Relaxed structures: Ge5SnN8

One point defect at a time was put into Ge5SnN8: N vacancy (site 4 of 8); N vacancy (site 5 of 8). The perfect cell has 28 atoms. Its lattice was held, and the atoms relaxed.

A neutral N vacancy (site 4 of 8) in Ge5SnN8 (Pm), 28-atom cell, spin-polarized, relaxed in PBE:
27
Lattice="0 -6.3405 0 8.1978 0 0.028 -4.075 3.1703 7.2118" pbc="T T T"
N 2.382 -4.755 0.032
N 2.37 -1.585 0.06
Sn 2.647 -3.178 1.206
Sn 2.647 0.008 1.206
Ge 5.957 -3.217 1.753
Ge 5.957 0.047 1.753
N 6.806 -1.585 2.132
N 4.215 -3.157 2.489
N 4.215 -0.013 2.489
N 1.09 -3.19 2.557
N 1.09 0.02 2.557
Ge 0.197 -4.755 3.018
Ge 0.234 -1.585 2.996
Ge 3.868 -3.17 4.318
Ge 3.868 0 4.318
N 0.023 -1.585 4.838
N -2.567 -3.175 4.902
N 3.016 -1.585 4.889
N -2.567 0.004 4.902
N 0.005 1.585 4.866
N 3.026 1.585 4.9
Ge -1.723 -1.585 5.422
Ge -1.742 1.585 5.458
Ge 1.482 -1.585 6.003
Ge 1.506 1.585 6.019
N 1.461 -3.161 7.057
N 1.461 -0.009 7.057

A neutral N vacancy (site 5 of 8) in Ge5SnN8 (Pm), 28-atom cell, spin-polarized, relaxed in PBE:
27
Lattice="0 -6.3405 0 8.1978 0 0.028 -4.075 3.1703 7.2118" pbc="T T T"
N 2.393 -1.585 0.1
Sn 2.643 -3.317 1.156
Sn 2.643 0.147 1.156
Ge 5.892 -3.169 1.73
Ge 5.892 -0.002 1.73
N 6.807 -1.585 2.128
N 6.795 -4.755 2.151
N 1.105 -3.185 2.539
N 4.201 -3.131 2.486
N 1.105 0.015 2.539
N 4.201 -0.039 2.486
Ge 0.244 -4.755 3.026
Ge 0.266 -1.585 2.974
Ge 3.867 -3.173 4.313
Ge 3.867 0.003 4.313
N 0.046 -1.585 4.838
N -2.571 -3.171 4.931
N 3.043 -1.585 4.916
N -2.571 0 4.931
N 0.012 1.585 4.865
N 3.01 1.585 4.903
Ge -1.703 -1.585 5.492
Ge -1.733 1.585 5.479
Ge 1.509 -1.585 5.998
Ge 1.477 1.585 6.015
N 1.435 -3.16 7.06
N 1.435 -0.01 7.06
